Relaxed structures: Hg4S2SeTe

One point defect at a time was put into Hg4S2SeTe: S vacancy; Te vacancy. The perfect cell has 32 atoms. Its lattice was held, and the atoms relaxed.

Hg4S2SeTe (I-42m), relaxed in PBEsol (VASP):
{"group": "I-42m", "cell": {"a": 6.108, "c": 12.232}, "sites": [["Hg", "8i", 0.241, 0.241, 0.6349], ["S", "4d", 0, 0.5, 0.25], ["Se", "2b", 0, 0, 0.5], ["Te", "2a", 0, 0, 0]]}

A neutral S vacancy in Hg4S2SeTe (I-42m), 32-atom cell, relaxed in PBEsol (VASP):
31
Lattice="6.1075 -6.1075 0 -6.1075 -6.1075 0 6.1075 0 -12.2322" pbc="T T T"
Te 6.078 -12.117 -12.197
Te 5.983 -6.137 -12.155
Se 2.877 -3.247 -12.046
Hg 4.833 -8.396 -10.94
Hg 4.503 -1.659 -10.734
Hg 7.606 -4.622 -10.446
Hg 1.787 -4.963 -10.165
S 9.245 -6.088 -9.188
S 6.24 -2.869 -9.212
S 6.176 -9.25 -9.083
Hg 1.982 -6.91 -8.291
Hg 7.652 -7.511 -7.857
Hg 4.6 -10.71 -7.524
Hg 5.122 -4.077 -7.402
Te 2.825 -8.924 -6.382
Se 0.026 -6.234 -6.177
Se 6.11 -6.139 -6.118
Te 2.915 -3.118 -6.071
Hg 1.428 -10.658 -4.525
Hg 4.517 -7.721 -4.548
Hg -1.57 -7.567 -4.519
Hg 1.29 -4.793 -4.391
S -0.049 -9.129 -3.07
S -3.074 -5.998 -3.118
S 2.984 -6.216 -3.043
S -0.052 -3.033 -3.048
Hg 4.477 -4.575 -1.766
Hg 1.526 -1.402 -1.679
Hg -1.646 -4.439 -1.591
Hg 1.519 -7.716 -1.518
Se 2.876 -3.164 -0.12

A neutral Te vacancy in Hg4S2SeTe (I-42m), 32-atom cell, relaxed in PBEsol (VASP):
31
Lattice="6.1075 -6.1075 0 -6.1075 -6.1075 0 6.1075 0 -12.2322" pbc="T T T"
Te 5.919 -6.101 -12.225
Se 9.077 -3.032 -12.203
Hg 1.358 -5.099 -11.205
Hg 7.682 -4.69 -10.653
Hg 4.574 -7.883 -10.46
Hg 4.281 -1.965 -10.297
S 6.243 -9.456 -9.384
S 3.054 -6.18 -9.271
S 9.182 -6.156 -9.155
S 6.177 -3.079 -9.129
Hg 7.556 -7.805 -7.853
Hg 4.703 -10.737 -7.77
Hg 4.6 -4.754 -7.82
Hg 1.516 -7.495 -7.705
Se 6.158 -6.191 -6.204
Te 3.099 -9.157 -6.105
Te 3.146 -3.06 -6.105
Se 0.055 -6.023 -6.007
Hg 1.506 -10.819 -4.511
Hg 4.711 -7.594 -4.428
Hg -1.513 -7.461 -4.402
Hg 1.426 -4.392 -4.346
S 0.068 -9.127 -3.083
S 3.07 -6.053 -3.067
S -3.06 -6.032 -2.946
S 0.141 -2.749 -2.816
Hg 4.273 -4.138 -1.927
Hg -1.534 -4.329 -1.779
Hg 1.577 -7.515 -1.556
Hg -4.707 -7.028 -0.936
Se 2.981 -9.174 -0.02
